Relaxed structures: Sr2Hf3O8

In Sr2Hf3O8, a fraction x of the Hf atoms was replaced by Zr. Every composition used one cell of 13 atoms with 3 of these sites, and the atoms and the lattice relaxed.

Sr2Hf2ZrO8 (C2/m), relaxed in HSE06:
{"group": "C2/m", "cell": {"a": 11.861, "b": 6.515, "c": 5.48, "beta": 110.7}, "sites": [["Hf", "4h", 0, 0.2626, 0.5], ["O", "4i", 0.0957, 0, 0.4075], ["O", "4i", 0.1019, 0.5, 0.4518], ["O", "8j", 0.1028, 0.2172, 0.8893], ["Sr", "4i", 0.2197, 0.5, 0.1589], ["Zr", "2a", 0, 0, 0]]}

Sr2HfZr2O8 (C2/m), relaxed in PBEsol:
{"group": "C2/m", "cell": {"a": 11.765, "b": 6.549, "c": 5.433, "beta": 110.81}, "sites": [["Hf", "2a", 0, 0, 0], ["O", "4i", 0.0971, 0, 0.4071], ["O", "4i", 0.1036, 0.5, 0.4541], ["O", "8j", 0.1043, 0.2156, 0.894], ["Sr", "4i", 0.2203, 0.5, 0.157], ["Zr", "4h", 0, 0.263, 0.5]]}

Sr2HfZr2O8 (C2/m), relaxed in r2SCAN:
{"group": "C2/m", "cell": {"a": 11.854, "b": 6.584, "c": 5.457, "beta": 110.85}, "sites": [["Hf", "2a", 0, 0, 0], ["O", "4i", 0.0966, 0, 0.4064], ["O", "4i", 0.1035, 0.5, 0.4561], ["O", "8j", 0.1033, 0.2154, 0.8937], ["Sr", "4i", 0.2201, 0.5, 0.1574], ["Zr", "4h", 0, 0.2631, 0.5]]}
